Relaxed structures: PdNi7Si8

Biaxial strain was applied to PdNi7Si8 in the (010) plane. Positive strain is tensile. Indices refer to the conventional cell of the ordered crystal (Cm). The atoms and the rest of the lattice relaxed, so that the only stress is the imposed one.

PdNi7Si8 (Cm), relaxed in r2SCAN (VASP):
{"group": "Cm", "cell": {"a": 11.31, "b": 6.663, "c": 5.216, "beta": 90.12}, "sites": [["Ni", "2a", 0.0309, 0, 0.0055], ["Ni", "2a", 0.0315, 0.5, 0.0058], ["Ni", "2a", 0.4694, 0.5, 0.5079], ["Ni", "4b", 0.2194, 0.2514, 0.9911], ["Ni", "4b", 0.2788, 0.2509, 0.4942], ["Pd", "2a", 0.4687, 0, 0.5047], ["Si", "2a", 0.1649, 0, 0.6797], ["Si", "2a", 0.1714, 0.5, 0.6867], ["Si", "2a", 0.3303, 0, 0.1663], ["Si", "2a", 0.3336, 0.5, 0.1852], ["Si", "4b", 0.0887, 0.2409, 0.3149], ["Si", "4b", 0.4127, 0.2563, 0.8289]]}

PdNi7Si8 (Cm), relaxed in PBEsol (VASP):
{"group": "Cm", "cell": {"a": 11.214, "b": 6.671, "c": 5.211, "beta": 90.12}, "sites": [["Ni", "2a", 0.0319, 0, 0.0069], ["Ni", "2a", 0.0322, 0.5, 0.0073], ["Ni", "2a", 0.4684, 0.5, 0.5095], ["Ni", "4b", 0.2186, 0.2514, 0.9895], ["Ni", "4b", 0.2798, 0.2507, 0.4926], ["Pd", "2a", 0.468, 0, 0.5064], ["Si", "2a", 0.1662, 0, 0.6797], ["Si", "2a", 0.1725, 0.5, 0.6862], ["Si", "2a", 0.3289, 0, 0.1674], ["Si", "2a", 0.3322, 0.5, 0.1855], ["Si", "4b", 0.0873, 0.2413, 0.3149], ["Si", "4b", 0.4141, 0.2562, 0.8285]]}

PdNi7Si8 (Cm), -1% biaxial strain in the (010) plane, relaxed in r2SCAN (VASP):
{"group": "Cm", "cell": {"a": 11.196, "b": 6.749, "c": 5.165, "beta": 90.12}, "sites": [["Ni", "2a", 0.031, 0, 0.0063], ["Ni", "2a", 0.0318, 0.5, 0.0065], ["Ni", "2a", 0.469, 0.5, 0.5086], ["Ni", "4b", 0.2193, 0.2512, 0.9905], ["Ni", "4b", 0.279, 0.2508, 0.4934], ["Pd", "2a", 0.4686, 0, 0.5055], ["Si", "2a", 0.1663, 0, 0.6786], ["Si", "2a", 0.1732, 0.5, 0.6862], ["Si", "2a", 0.3289, 0, 0.1652], ["Si", "2a", 0.3319, 0.5, 0.1846], ["Si", "4b", 0.0871, 0.2409, 0.3158], ["Si", "4b", 0.4143, 0.2561, 0.8297]]}

PdNi7Si8 (Cm), -1% biaxial strain in the (010) plane, relaxed in PBEsol (VASP):
{"group": "Cm", "cell": {"a": 11.104, "b": 6.763, "c": 5.16, "beta": 90.12}, "sites": [["Ni", "2a", 0.032, 0, 0.0078], ["Ni", "2a", 0.0325, 0.5, 0.0081], ["Ni", "2a", 0.4681, 0.5, 0.5103], ["Ni", "4b", 0.2185, 0.2512, 0.9888], ["Ni", "4b", 0.28, 0.2507, 0.4917], ["Pd", "2a", 0.4678, 0, 0.5073], ["Si", "2a", 0.1678, 0, 0.6786], ["Si", "2a", 0.1744, 0.5, 0.6857], ["Si", "2a", 0.3273, 0, 0.1662], ["Si", "2a", 0.3304, 0.5, 0.1847], ["Si", "4b", 0.0856, 0.2414, 0.3158], ["Si", "4b", 0.4159, 0.256, 0.8294]]}

PdNi7Si8 (Cm), +1% biaxial strain in the (010) plane, relaxed in r2SCAN (VASP):
{"group": "Cm", "cell": {"a": 11.422, "b": 6.562, "c": 5.269, "beta": 90.12}, "sites": [["Ni", "2a", 0.0303, 0, 0.4927], ["Ni", "2a", 0.4688, 0, 0.9949], ["Ni", "2a", 0.4692, 0.5, 0.9953], ["Ni", "4b", 0.2213, 0.2491, 0.505], ["Ni", "4b", 0.2804, 0.2484, 0.0083], ["Pd", "2a", 0.0311, 0.5, 0.4961], ["Si", "2a", 0.1647, 0, 0.8141], ["Si", "2a", 0.1682, 0.5, 0.8326], ["Si", "2a", 0.3304, 0, 0.3127], ["Si", "2a", 0.3366, 0.5, 0.3193], ["Si", "4b", 0.0889, 0.2435, 0.1719], ["Si", "4b", 0.4097, 0.2594, 0.686]]}

PdNi7Si8 (Cm), +1% biaxial strain in the (010) plane, relaxed in PBEsol (VASP):
{"group": "Cm", "cell": {"a": 11.328, "b": 6.57, "c": 5.264, "beta": 90.12}, "sites": [["Ni", "2a", 0.0317, 0, 0.0061], ["Ni", "2a", 0.0319, 0.5, 0.0066], ["Ni", "2a", 0.4688, 0.5, 0.5088], ["Ni", "4b", 0.2188, 0.2517, 0.9902], ["Ni", "4b", 0.2796, 0.2508, 0.4934], ["Pd", "2a", 0.4682, 0, 0.5056], ["Si", "2a", 0.1646, 0, 0.6809], ["Si", "2a", 0.1706, 0.5, 0.6869], ["Si", "2a", 0.3305, 0, 0.1686], ["Si", "2a", 0.3341, 0.5, 0.1862], ["Si", "4b", 0.0891, 0.2412, 0.3139], ["Si", "4b", 0.4124, 0.2564, 0.8277]]}

PdNi7Si8 (Cm), +2% biaxial strain in the (010) plane, relaxed in r2SCAN (VASP):
{"group": "Cm", "cell": {"a": 11.535, "b": 6.446, "c": 5.321, "beta": 90.12}, "sites": [["Ni", "2a", 0.0301, 0, 0.4933], ["Ni", "2a", 0.4692, 0, 0.9955], ["Ni", "2a", 0.4692, 0.5, 0.9961], ["Ni", "4b", 0.2214, 0.2488, 0.5043], ["Ni", "4b", 0.2803, 0.248, 0.0076], ["Pd", "2a", 0.031, 0.5, 0.4968], ["Si", "2a", 0.1629, 0, 0.8134], ["Si", "2a", 0.1668, 0.5, 0.8313], ["Si", "2a", 0.3324, 0, 0.3124], ["Si", "2a", 0.3381, 0.5, 0.3188], ["Si", "4b", 0.0904, 0.2432, 0.1727], ["Si", "4b", 0.408, 0.2596, 0.6866]]}

PdNi7Si8 (Cm), +2% biaxial strain in the (010) plane, relaxed in PBEsol (VASP):
{"group": "Cm", "cell": {"a": 11.44, "b": 6.449, "c": 5.316, "beta": 90.12}, "sites": [["Ni", "2a", 0.0309, 0, 0.4918], ["Ni", "2a", 0.4683, 0.5, 0.9948], ["Ni", "2a", 0.4685, 0, 0.994], ["Ni", "4b", 0.2206, 0.2488, 0.5058], ["Ni", "4b", 0.281, 0.2478, 0.0092], ["Pd", "2a", 0.0318, 0.5, 0.4951], ["Si", "2a", 0.1639, 0, 0.8132], ["Si", "2a", 0.168, 0.5, 0.8302], ["Si", "2a", 0.3316, 0, 0.3128], ["Si", "2a", 0.337, 0.5, 0.3184], ["Si", "4b", 0.0893, 0.2433, 0.1731], ["Si", "4b", 0.4091, 0.259, 0.6868]]}

PdNi7Si8 (Cm), +2% biaxial strain in the (010) plane, other dimensions held, relaxed in r2SCAN (VASP):
{"group": "Cm", "cell": {"a": 11.535, "b": 6.663, "c": 5.321, "beta": 90.12}, "sites": [["Ni", "2a", 0.03, 0, 0.0034], ["Ni", "2a", 0.0306, 0.5, 0.0038], ["Ni", "2a", 0.4704, 0.5, 0.5056], ["Ni", "4b", 0.2204, 0.2513, 0.9932], ["Ni", "4b", 0.2778, 0.251, 0.4966], ["Pd", "2a", 0.4695, 0, 0.5027], ["Si", "2a", 0.1633, 0, 0.6814], ["Si", "2a", 0.1698, 0.5, 0.6894], ["Si", "2a", 0.332, 0, 0.1684], ["Si", "2a", 0.3352, 0.5, 0.1867], ["Si", "4b", 0.0901, 0.2408, 0.3128], ["Si", "4b", 0.4112, 0.2561, 0.8267]]}

PdNi7Si8 (Cm), +2% biaxial strain in the (010) plane, other dimensions held, relaxed in PBEsol (VASP):
{"group": "Cm", "cell": {"a": 11.44, "b": 6.669, "c": 5.316, "beta": 90.12}, "sites": [["Ni", "2a", 0.031, 0, 0.0049], ["Ni", "2a", 0.0314, 0.5, 0.0055], ["Ni", "2a", 0.4694, 0.5, 0.5073], ["Ni", "4b", 0.2196, 0.2513, 0.9915], ["Ni", "4b", 0.2788, 0.2508, 0.4948], ["Pd", "2a", 0.4687, 0, 0.5045], ["Si", "2a", 0.1647, 0, 0.6818], ["Si", "2a", 0.1708, 0.5, 0.6889], ["Si", "2a", 0.3306, 0, 0.1698], ["Si", "2a", 0.3339, 0.5, 0.1873], ["Si", "4b", 0.0888, 0.2413, 0.3126], ["Si", "4b", 0.4126, 0.256, 0.8262]]}
